Relaxed structures: Ba3W2O9

In Ba3W2O9, one Ba atom in 6 (site 2 of 2) was replaced by Sc, Rb or Cs. All runs used one cell of 28 atoms, in which the atoms and the lattice relaxed.

Ba3W2O9 (R-3m), relaxed in r2SCAN:
{"group": "R-3m", "cell": {"a": 5.742, "c": 20.899}, "sites": [["Ba", "3a", 0, 0, 0], ["Ba", "6c", 0, 0, 0.2121], ["O", "9e", 0, 0.5, 0], ["O", "18h", 0.0165, 0.5082, 0.229], ["W", "6c", 0, 0, 0.3944]]}

Sc substituting for Ba (site 2 of 2) in Ba3W2O9 (R-3m), 1 in 6, spin-polarized, relaxed in r2SCAN:
28
Lattice="-2.8517 4.9052 0.5803 2.8517 4.9052 0.5803 0 -4.8961 -14.6631" pbc="T T T"
O 0 -0.706 -14.094
O -1.433 1.757 -13.805
O 1.433 1.757 -13.805
W 0 -2.477 -13.089
Ba 0 0.655 -11.538
O -1.464 3.106 -11.427
O 1.464 3.106 -11.427
O 0 5.624 -11.129
Sc 0 3.786 -9.98
O -1.354 -0.397 -9.304
O 1.354 -0.397 -9.304
O 0 1.933 -9.029
W 0 0.259 -8.19
O 0 -1.474 -7.157
O -1.385 0.909 -6.876
O 1.385 0.909 -6.876
Ba 0 3.387 -6.603
W 0 6.513 -4.997
O -1.494 2.276 -4.553
O 1.494 2.276 -4.553
Ba 0 -0.178 -4.501
O 0 4.846 -4.249
Ba 0 2.875 -2.277
O -1.363 5.308 -1.525
O 1.363 5.308 -1.525
O 0 7.655 -1.248
W 0 5.985 -0.535
Ba 0 9.112 1.059

Sc substituting for Ba (site 2 of 2) in Ba3W2O9 (R-3m), 1 in 6, spin-polarized, relaxed in PBEsol:
28
Lattice="-2.8351 4.8758 0.577 2.8351 4.8758 0.577 0 -4.8678 -14.569" pbc="T T T"
O 0 -0.701 -14.012
O -1.421 1.743 -13.723
O 1.421 1.743 -13.723
W 0 -2.462 -13.016
Ba 0 0.65 -11.46
O -1.45 3.091 -11.355
O 1.45 3.091 -11.355
O 0 5.584 -11.061
Sc 0 3.763 -9.92
O -1.353 -0.398 -9.247
O 1.353 -0.398 -9.247
O 0 1.929 -8.971
W 0 0.256 -8.13
O 0 -1.47 -7.101
O -1.381 0.905 -6.82
O 1.381 0.905 -6.82
Ba 0 3.365 -6.549
W 0 6.472 -4.952
Ba 0 -0.177 -4.472
O -1.473 2.268 -4.502
O 1.473 2.268 -4.502
O 0 4.799 -4.201
Ba 0 2.858 -2.272
O -1.368 5.271 -1.532
O 1.368 5.271 -1.532
O 0 7.624 -1.254
W 0 5.95 -0.541
Ba 0 9.058 1.041

Rb substituting for Ba (site 2 of 2) in Ba3W2O9 (R-3m), 1 in 6, spin-polarized, relaxed in r2SCAN:
28
Lattice="-2.8728 4.9759 -0.0001 2.8728 4.9759 -0.0001 0 -3.317 -14.1559" pbc="T T T"
W 0 0 -12.901
O 0 -1.573 -12.033
O -1.362 0.787 -12.033
O 1.362 0.787 -12.033
Ba 0 3.318 -11.416
Rb 0 6.635 -9.696
O 0 1.578 -9.222
O -1.507 4.187 -9.222
O 1.507 4.187 -9.222
W 0 0 -8.375
Ba 0 3.317 -7.08
O -1.45 5.797 -6.999
O 1.45 5.797 -6.999
O 0 8.308 -7
W 0 6.635 -5.754
O -1.509 2.446 -4.845
O 1.509 2.446 -4.845
O 0 5.06 -4.845
Ba 0 0 -4.478
Ba 0 3.317 -2.591
O -1.365 5.847 -2.239
O 1.365 5.847 -2.239
O 0 8.21 -2.239
W 0 6.634 -1.33
O -1.436 2.488 -0.073
O 1.436 2.488 -0.073
O 0 4.976 -0.073
Ba 0 0 -0.018

Rb substituting for Ba (site 2 of 2) in Ba3W2O9 (R-3m), 1 in 6, spin-polarized, relaxed in PBEsol:
28
Lattice="-2.8517 4.9394 0 2.8517 4.9394 0 0 -3.293 -14.0384" pbc="T T T"
W 0 0 -12.797
O 0 -1.578 -11.925
O -1.367 0.789 -11.925
O 1.367 0.789 -11.925
Ba 0 3.293 -11.312
Rb 0 6.586 -9.61
O 0 1.581 -9.152
O -1.482 4.149 -9.152
O 1.482 4.149 -9.152
W 0 0 -8.294
Ba 0 3.293 -7.016
O -1.441 5.754 -6.937
O 1.441 5.754 -6.937
O 0 8.249 -6.937
W 0 6.586 -5.707
O -1.485 2.435 -4.789
O 1.485 2.435 -4.789
O 0 5.008 -4.789
Ba 0 -0.001 -4.445
Ba 0 3.293 -2.581
O -1.368 5.796 -2.238
O 1.368 5.796 -2.238
O 0 8.166 -2.238
W 0 6.586 -1.325
O -1.424 2.471 -0.076
O 1.424 2.471 -0.076
O 0 4.938 -0.076
Ba 0 0 -0.022

Cs substituting for Ba (site 2 of 2) in Ba3W2O9 (R-3m), 1 in 6, spin-polarized, relaxed in r2SCAN:
28
Lattice="-2.882 4.992 0.0003 2.882 4.992 0.0003 0 -3.3287 -14.338" pbc="T T T"
W 0 0 -13.146
O 0 -1.573 -12.273
O -1.362 0.785 -12.272
O 1.362 0.785 -12.272
Ba 0 3.329 -11.561
Cs 0 6.656 -9.851
O 0 1.574 -9.261
O -1.519 4.206 -9.261
O 1.519 4.206 -9.261
W 0 0 -8.402
Ba 0 3.328 -7.123
O -1.458 5.814 -7.029
O 1.458 5.814 -7.029
O 0 8.338 -7.029
W 0 6.656 -5.791
O -1.517 2.452 -4.884
O 1.517 2.452 -4.884
O 0 5.08 -4.884
Ba 0 0 -4.523
Ba 0 3.328 -2.64
O -1.366 5.867 -2.285
O 1.366 5.867 -2.285
O 0 8.233 -2.285
W 0 6.656 -1.378
Ba 0 0 -0.066
O -1.44 2.496 -0.124
O 1.44 2.496 -0.124
O 0 4.987 -0.126

Cs substituting for Ba (site 2 of 2) in Ba3W2O9 (R-3m), 1 in 6, spin-polarized, relaxed in PBEsol:
28
Lattice="-2.8599 4.9534 0 2.8599 4.9534 0 0 -3.3021 -14.204" pbc="T T T"
W 0 0 -13.02
O 0 -1.577 -12.144
O -1.366 0.789 -12.144
O 1.366 0.789 -12.144
Ba 0 3.302 -11.43
Cs 0 6.605 -9.752
O 0 1.577 -9.188
O -1.494 4.165 -9.188
O 1.494 4.165 -9.188
W 0 0 -8.316
Ba 0 3.302 -7.053
O -1.448 5.769 -6.965
O 1.448 5.769 -6.965
O 0 8.277 -6.965
W 0 6.605 -5.742
O -1.492 2.441 -4.826
O 1.492 2.441 -4.826
O 0 5.025 -4.826
Ba 0 0 -4.487
Ba 0 3.302 -2.623
O -1.369 5.814 -2.281
O 1.369 5.814 -2.281
O 0 8.185 -2.281
W 0 6.605 -1.37
Ba 0 0 -0.066
O -1.427 2.479 -0.126
O 1.427 2.479 -0.126
O 0 4.949 -0.126
